Relaxed structures: TiMoS2Se2

One point defect at a time was put into TiMoS2Se2: S vacancy (site 2 of 4); Se-on-S antisite (site 4 of 4); Mo vacancy (next to 3 S and 3 Se). The perfect cell has 36 atoms. Its lattice was held, and the atoms relaxed.

TiMoS2Se2 (P3m1), relaxed in PBE+D3(BJ) (VASP):
{"group": "P3m1", "cell": {"a": 3.287, "c": 24.354}, "sites": [["Mo", "1a", 0, 0, 0.1341], ["Mo", "1b", "1/3", "2/3", 0.8729], ["S", "1a", 0, 0, 0.3117], ["S", "1a", 0, 0, 0.4354], ["S", "1b", "1/3", "2/3", 0.1956], ["S", "1b", "1/3", "2/3", 0.6852], ["Se", "1a", 0, 0, 0.8043], ["Se", "1a", 0, 0, 0.9415], ["Se", "1b", "1/3", "2/3", 0.0648], ["Se", "1b", "1/3", "2/3", 0.5553], ["Ti", "1a", 0, 0, 0.6254], ["Ti", "1b", "1/3", "2/3", 0.3737]]}

A neutral S vacancy (site 2 of 4) in TiMoS2Se2 (P3m1), 36-atom cell, relaxed in PBE+D3(BJ) (VASP):
{"group": "P31m", "cell": {"a": 5.694, "c": 24.354}, "sites": [["Mo", "1a", 0, 0, 0.8735], ["Mo", "2b", "1/3", "2/3", 0.8738], ["Mo", "3c", 0, 0.3473, 0.1335], ["S", "1a", 0, 0, 0.6856], ["S", "2b", "1/3", "2/3", 0.1954], ["S", "2b", "1/3", "2/3", 0.6857], ["S", "3c", 0, 0.3296, 0.4344], ["S", "3c", 0, 0.3369, 0.3106], ["Se", "1a", 0, 0, 0.0702], ["Se", "1a", 0, 0, 0.5557], ["Se", "2b", "1/3", "2/3", 0.0629], ["Se", "2b", "1/3", "2/3", 0.5557], ["Se", "3c", 0, 0.3324, 0.9422], ["Se", "3c", 0, 0.3337, 0.805], ["Ti", "1a", 0, 0, 0.3679], ["Ti", "2b", "1/3", "2/3", 0.375], ["Ti", "3c", 0, 0.3334, 0.6258]]}

A neutral Se-on-S antisite (site 4 of 4) in TiMoS2Se2 (P3m1), 36-atom cell, relaxed in PBE+D3(BJ) (VASP):
{"group": "P31m", "cell": {"a": 5.694, "c": 24.354}, "sites": [["Mo", "1a", 0, 0, 0.8741], ["Mo", "2b", "1/3", "2/3", 0.8744], ["Mo", "3c", 0, 0.3333, 0.1344], ["S", "1a", 0, 0, 0.1959], ["S", "2b", "1/3", "2/3", 0.1959], ["S", "2b", "1/3", "2/3", 0.6835], ["S", "3c", 0, 0.3331, 0.4348], ["S", "3c", 0, 0.3333, 0.3112], ["Se", "1a", 0, 0, 0.0652], ["Se", "1a", 0, 0, 0.5553], ["Se", "1a", 0, 0, 0.6902], ["Se", "2b", "1/3", "2/3", 0.0652], ["Se", "2b", "1/3", "2/3", 0.553], ["Se", "3c", 0, 0.3331, 0.9428], ["Se", "3c", 0, 0.3341, 0.8056], ["Ti", "1a", 0, 0, 0.3731], ["Ti", "2b", "1/3", "2/3", 0.3731], ["Ti", "3c", 0, 0.3374, 0.6231]]}

A neutral Mo vacancy (next to 3 S and 3 Se) in TiMoS2Se2 (P3m1), 36-atom cell, relaxed in PBE+D3(BJ) (VASP):
{"group": "P31m", "cell": {"a": 5.694, "c": 24.354}, "sites": [["Mo", "2b", "1/3", "2/3", 0.141], ["Mo", "3c", 0, 0.6668, 0.8731], ["S", "1a", 0, 0, 0.31], ["S", "1a", 0, 0, 0.4335], ["S", "2b", "1/3", "2/3", 0.3099], ["S", "2b", "1/3", "2/3", 0.4336], ["S", "3c", 0, 0.6644, 0.1954], ["S", "3c", 0, 0.6666, 0.6846], ["Se", "1a", 0, 0, 0.8044], ["Se", "1a", 0, 0, 0.9421], ["Se", "2b", "1/3", "2/3", 0.8044], ["Se", "2b", "1/3", "2/3", 0.9416], ["Se", "3c", 0, 0.6471, 0.0669], ["Se", "3c", 0, 0.6667, 0.5547], ["Ti", "1a", 0, 0, 0.6249], ["Ti", "2b", "1/3", "2/3", 0.6248], ["Ti", "3c", 0, 0.6666, 0.3721]]}
